Relaxed structures: La4Pb2O

A uniaxial stress strained La4Pb2O along [100]. Positive strain is tensile. Indices refer to the conventional cell of the ordered crystal (I4/mmm). The atoms and the rest of the lattice relaxed, so that the only stress is the imposed one.

La4Pb2O (I4/mmm), -1.2% uniaxial strain along [100], relaxed in r2SCAN (VASP):
{"group": "Immm", "cell": {"a": 4.805, "b": 4.867, "c": 18.141}, "sites": [["La", "2b", 0, 0.5, 0.5], ["La", "2d", 0, 0.5, 0], ["La", "4i", 0, 0, 0.1765], ["O", "2a", 0, 0, 0], ["Pb", "4i", 0, 0, 0.3601]]}

La4Pb2O (I4/mmm), -1.2% uniaxial strain along [100], relaxed in PBEsol (VASP):
{"group": "Immm", "cell": {"a": 4.784, "b": 4.849, "c": 17.494}, "sites": [["La", "2b", 0, 0.5, 0.5], ["La", "2d", 0, 0.5, 0], ["La", "4i", 0, 0, 0.1733], ["O", "2a", 0, 0, 0], ["Pb", "4i", 0, 0, 0.3599]]}

La4Pb2O (I4/mmm), -2.4% uniaxial strain along [100], relaxed in r2SCAN (VASP):
{"group": "Immm", "cell": {"a": 4.746, "b": 4.877, "c": 18.248}, "sites": [["La", "2b", 0, 0.5, 0.5], ["La", "2d", 0, 0.5, 0], ["La", "4i", 0, 0, 0.177], ["O", "2a", 0, 0, 0], ["Pb", "4i", 0, 0, 0.3599]]}

La4Pb2O (I4/mmm), -2.4% uniaxial strain along [100], relaxed in PBEsol (VASP):
{"group": "Immm", "cell": {"a": 4.726, "b": 4.854, "c": 17.645}, "sites": [["La", "2b", 0, 0.5, 0.5], ["La", "2d", 0, 0.5, 0], ["La", "4i", 0, 0, 0.1745], ["O", "2a", 0, 0, 0], ["Pb", "4i", 0, 0, 0.3599]]}

La4Pb2O (I4/mmm), -3.6% uniaxial strain along [100], relaxed in r2SCAN (VASP):
{"group": "Immm", "cell": {"a": 4.688, "b": 4.892, "c": 18.337}, "sites": [["La", "2b", 0, 0.5, 0.5], ["La", "2d", 0, 0.5, 0], ["La", "4i", 0, 0, 0.1774], ["O", "2a", 0, 0, 0], ["Pb", "4i", 0, 0, 0.3598]]}

La4Pb2O (I4/mmm), -3.6% uniaxial strain along [100], relaxed in PBEsol (VASP):
{"group": "Immm", "cell": {"a": 4.668, "b": 4.859, "c": 17.809}, "sites": [["La", "2b", 0, 0.5, 0.5], ["La", "2d", 0, 0.5, 0], ["La", "4i", 0, 0, 0.1757], ["O", "2a", 0, 0, 0], ["Pb", "4i", 0, 0, 0.3598]]}

La4Pb2O (I4/mmm), -3.6% uniaxial strain along [100], other dimensions held, relaxed in r2SCAN (VASP):
{"group": "Immm", "cell": {"a": 4.688, "b": 4.863, "c": 17.989}, "sites": [["La", "2b", 0, 0.5, 0.5], ["La", "2d", 0, 0.5, 0], ["La", "4i", 0, 0, 0.1766], ["O", "2a", 0, 0, 0], ["Pb", "4i", 0, 0, 0.3596]]}

La4Pb2O (I4/mmm), -3.6% uniaxial strain along [100], other dimensions held, relaxed in PBEsol (VASP):
{"group": "Immm", "cell": {"a": 4.668, "b": 4.842, "c": 17.363}, "sites": [["La", "2b", 0, 0.5, 0.5], ["La", "2d", 0, 0.5, 0], ["La", "4i", 0, 0, 0.1736], ["O", "2a", 0, 0, 0], ["Pb", "4i", 0, 0, 0.3594]]}
